Trigonal Cu5S3Se2 from first principles

Cu5S3Se2 was built from Zn5S3Se2 (R3m; itself made from ZnS by substitution) by replacing Zn by Cu.

PBE: plane-wave DFT (VASP), gave the structure
MACE-MPA-0: machine-learned potential, relaxed for itself

Computing times, on virtual CPUs of a shared server
Method | k-points | One run
PBE (VASP) | 9×9×9 | 2.8 min on 12 CPUs
MACE-MPA-0 | n/a | under 1 s on 1 CPU
One run is the wall time to compute the 10-atom cell from scratch, at fixed geometry with those k-points, plus any analysis of its bands, orbitals and charges, which differs between methods.

The density of states is a broadened average over interpolated bands, and can be 20% or more from the value at the Fermi level itself. The formation energy's elemental references include the S8 molecule.

The crystal is trigonal (R3m). Its primitive cell in POSCAR format:
Cu5S3Se2
1.0
1.8653 3.2308 0
-1.8653 3.2308 0
0 -2.1538 15.7039
S Cu Se
3 5 2
Direct
0.9167 0.9167 0.7502
0.782 0.782 0.3461
0.0517 0.0517 0.1551
0.2648 0.2648 0.7943
0.8695 0.8695 0.6084
0.4631 0.4631 0.3892
0.7338 0.7338 0.2015
0.0045 0.0045 0.0135
0.3162 0.3162 0.9486
0.5144 0.5144 0.5431

At 0 K, MACE-MPA-0 finds no imaginary vibration in a supercell of 40 atoms.

Property | Method and value
Formation energy (eV/atom) | PBE gives −0.156, MACE-MPA-0 gives −0.172
Volume per atom (Å³) | PBE gives 18.93, MACE-MPA-0 gives 19.20
Bulk modulus (GPa) | MACE-MPA-0 gives 70
Density of states at E_F (states/eV per atom) | PBE gives 0.86

It has no band gap in PBE, and the states at the Fermi level are mainly Cu d and S p.